Relaxed structures: LuTaO4

The crystal structure of LuTaO4 was changed from P-4m2 to C2/c or P2/c. The composition was held, and the atoms and the lattice relaxed within each structure's symmetry.

LuTaO4 (C2/c), relaxed in PBE (VASP):
{"group": "C2/c", "cell": {"a": 6.979, "b": 10.975, "c": 5.07, "beta": 130.89}, "sites": [["Lu", "4e", 0, 0.3683, 0.25], ["O", "8f", 0.1594, 0.2103, 0.6589], ["O", "8f", 0.2464, 0.0318, 0.2175], ["Ta", "4e", 0, 0.1022, 0.75]]}

LuTaO4 (P2/c), relaxed in PBE (VASP):
{"group": "P2/c", "cell": {"a": 5.044, "b": 5.775, "c": 5.272, "beta": 93.58}, "sites": [["Lu", "2e", 0, 0.1985, 0.25], ["O", "4g", 0.2423, 0.112, 0.6048], ["O", "4g", 0.2851, 0.4061, 0.0434], ["Ta", "2f", 0.5, 0.3212, 0.75]]}
